LaY2O4I (P4/mmm)

This crystal was built from LaBi2O4I (P4/mmm) by replacing Bi by Y.

Method
Structure relaxed by r2SCAN in the program VASP. Also run on that structure: G0W0@r2SCAN (VASP).

Computing times, on virtual CPUs of a shared Intel Xeon server
Method | k-points | One run
r2SCAN (VASP) | 10×10×4 | 4.8 min on 2 CPUs
MS2 (VASP) | 10×10×4 | 3.3 min on 4 CPUs
HSE06 (VASP) | 10×10×4 | 35 min on 16 CPUs
r2SCAN0 (VASP) | 4×4×2 | 4.8 min on 16 CPUs
G0W0@r2SCAN (VASP) | 4×4×2 | 39 min on 16 CPUs
evGW@r2SCAN (VASP) | 4×4×2 | 23 min on 16 CPUs
One run is the wall time to compute the 8-atom cell from scratch, at fixed geometry with those k-points, plus any analysis of its bands, orbitals and charges, which differs between methods. HSE06 (VASP) takes its exact exchange from every second k-point along each axis. Semilocal runs correct the energies, forces and stresses of r2SCAN0 (VASP) for a coarse k-mesh, and a single run's time leaves them out.

A machine-learned potential finds that this structure, once disturbed, distorts and gains at least 18 meV per atom. The G0W0@r2SCAN gap is rough, as its basis and k-mesh aren't fully converged. Spin-orbit coupling is left out of the properties listed below, though the crystal holds I. The formation energy's elemental references include the I2 molecule.

Structure
The crystal is tetragonal (P4/mmm). Its primitive cell in JSON:
{"lattice_angstrom": [[4.0236, 0.0, 0.0], [0.0, 4.0236, 0.0], [0.0, 0.0, 9.4658]], "species": ["O", "O", "O", "O", "I", "La", "Y", "Y"], "fractional": [[0.0, 0.5, 0.1586], [0.0, 0.5, 0.8414], [0.5, 0.0, 0.1586], [0.5, 0.0, 0.8414], [0.0, 0.0, 0.5], [0.0, 0.0, 0.0], [0.5, 0.5, 0.2492], [0.5, 0.5, 0.7508]]}

Properties
Property | Method and value
Band gap (eV) | r2SCAN gives 2.48, G0W0@r2SCAN gives 3.21
Formation energy (eV/atom) | r2SCAN gives −3.491
Volume per atom (Å³) | r2SCAN gives 19.16

In r2SCAN the valence edge is mainly O p; the conduction edge is mainly Y d and Y p. evGW@r2SCAN tends to overestimate gaps. The self-consistent evGW@r2SCAN in the program VASP gives a band gap of 3.50 eV. r2SCAN0 typically makes a semiconductor's gap 0.7 eV too wide. The hybrid r2SCAN0 in the program VASP disagrees on the band gap, giving 4.26 eV.

Stability
At 0 K, r2SCAN finds almost no stiffness against one strain.